Relaxed structures: MgZnW2O8

In MgZnW2O8, every Zn atom was replaced by Cu, Cd or Hg. Each began in the structure of MgZnW2O8, and the atoms and the lattice relaxed within its symmetry.

MgZnW2O8 (P2), relaxed in r2SCAN+rVV10 (VASP):
{"group": "P2", "cell": {"a": 4.666, "b": 5.684, "c": 4.926, "beta": 90.41}, "sites": [["Mg", "1c", 0.5, 0.3316, 0], ["O", "2e", 0.2178, 0.1062, 0.1845], ["O", "2e", 0.2182, 0.8924, 0.684], ["O", "2e", 0.2576, 0.3768, 0.6539], ["O", "2e", 0.2579, 0.6202, 0.15], ["W", "1a", 0, 0.8184, 0], ["W", "1b", 0, 0.1822, 0.5], ["Zn", "1d", 0.5, 0.6765, 0.5]]}

MgCuW2O8 (P2), spin-polarized, relaxed in PBE (VASP):
{"group": "P2", "cell": {"a": 4.712, "b": 5.797, "c": 4.956, "beta": 91.5}, "sites": [["Cu", "1d", 0.5, 0.6664, 0.5], ["Mg", "1c", 0.5, 0.3324, 0], ["O", "2e", 0.2156, 0.1076, 0.1854], ["O", "2e", 0.2161, 0.8921, 0.6871], ["O", "2e", 0.2564, 0.3721, 0.6559], ["O", "2e", 0.2618, 0.6285, 0.158], ["W", "1a", 0, 0.8231, 0], ["W", "1b", 0, 0.1775, 0.5]]}

MgCdW2O8 (P2), relaxed in PBE (VASP):
{"group": "P2", "cell": {"a": 4.906, "b": 5.892, "c": 5.073, "beta": 91.15}, "sites": [["Cd", "1d", 0.5, 0.6813, 0.5], ["Mg", "1c", 0.5, 0.3198, 0], ["O", "2e", 0.1977, 0.9026, 0.6917], ["O", "2e", 0.2161, 0.1074, 0.1932], ["O", "2e", 0.2501, 0.624, 0.1246], ["O", "2e", 0.2506, 0.3631, 0.6574], ["W", "1a", 0, 0.8253, 0], ["W", "1b", 0, 0.1791, 0.5]]}

MgHgW2O8 (P2), relaxed in PBE (VASP):
{"group": "P2", "cell": {"a": 4.961, "b": 5.935, "c": 5.103, "beta": 91.38}, "sites": [["Hg", "1d", 0.5, 0.687, 0.5], ["Mg", "1c", 0.5, 0.3193, 0], ["O", "2e", 0.1925, 0.9046, 0.6931], ["O", "2e", 0.215, 0.107, 0.1952], ["O", "2e", 0.2481, 0.6239, 0.1174], ["O", "2e", 0.2482, 0.3588, 0.6607], ["W", "1a", 0, 0.8267, 0], ["W", "1b", 0, 0.1787, 0.5]]}

MgHgW2O8 (P2), relaxed in r2SCAN+rVV10 (VASP):
{"group": "P2", "cell": {"a": 4.901, "b": 5.809, "c": 5.054, "beta": 91.34}, "sites": [["Hg", "1d", 0.5, 0.6895, 0.5], ["Mg", "1c", 0.5, 0.3211, 0], ["O", "2e", 0.1933, 0.9047, 0.6931], ["O", "2e", 0.2184, 0.1061, 0.1955], ["O", "2e", 0.2492, 0.3637, 0.6618], ["O", "2e", 0.2494, 0.6177, 0.1173], ["W", "1a", 0, 0.8234, 0], ["W", "1b", 0, 0.1816, 0.5]]}

MgCdW2O8 (P2), held on the lattice of MgZnW2O8, relaxed in PBE (VASP):
{"group": "P2", "cell": {"a": 4.738, "b": 5.78, "c": 4.983, "beta": 90.65}, "sites": [["Cd", "1d", 0.5, 0.6783, 0.5], ["Mg", "1c", 0.5, 0.3231, 0], ["O", "2e", 0.2055, 0.9066, 0.6909], ["O", "2e", 0.2256, 0.1049, 0.1918], ["O", "2e", 0.2515, 0.6154, 0.1263], ["O", "2e", 0.2519, 0.3696, 0.6628], ["W", "1a", 0, 0.8237, 0], ["W", "1b", 0, 0.1818, 0.5]]}
